Trigonal NaAlAsCl from first principles

This crystal was modelled from NaInAsCl (R3m; itself made from NaInS2 by substitution) by replacing In by Al.

How was it computed?
PBE+D3(BJ): plane-wave DFT (GPAW), gave the structure
HSE06: hybrid DFT (VASP), at the PBE+D3(BJ) geometry
PET-OMat-S+D3(BJ): machine-learned potential, relaxed for itself

Computing times, on virtual CPUs of a shared server
Method | k-points | One run
PBE+D3(BJ) (GPAW) | 8×8×8 | 79 s on 2 CPUs
r2SCAN (VASP) | 8×8×8 | not given
HSE06 (VASP) | 4×4×4 | not given
PET-OMat-S+D3(BJ) | n/a | under 1 s on 1 CPU
One run is the wall time to compute the 4-atom cell from scratch, at fixed geometry with those k-points, plus any analysis of its bands, orbitals and charges, which differs between methods.

A machine-learned potential finds that this structure, once disturbed, distorts and gains at least 158 meV per atom.

Where are the atoms?
The crystal is trigonal (R3m). Its primitive cell in extended XYZ format, in Å:
4
Lattice="3.908 0 0 -1.954 -3.3845 0 0 2.2563 -6.6615" pbc="T T T"
Na 0 -2.256 -3.25
Cl 1.954 -1.128 -1.73
As 0 0 -5.401
Al 1.954 -1.128 -6.273

Na has 3 As at 3.12 and 3 Cl at 2.72 Å; Al has 3 As at 2.42 Å.

What is known of its stability?
At 0 K, PET-OMat-S+D3(BJ) finds it unstable, with imaginary vibration at the zone centre (down to 26i cm⁻¹).

What does the calculation predict?
Property | PBE+D3(BJ) | HSE06 | PET-OMat-S+D3(BJ)
Band gap (eV) | 1.23 | 1.96 | n/a
Formation energy (eV/atom) | −0.894 | n/a | −0.944
Volume per atom (Å³) | 22.03 | n/a | 22.07
Harmonic-mean electron mass (m_e) | 0.402 | n/a | n/a

In PBE+D3(BJ) the gap is indirect; the valence edge is mainly As p.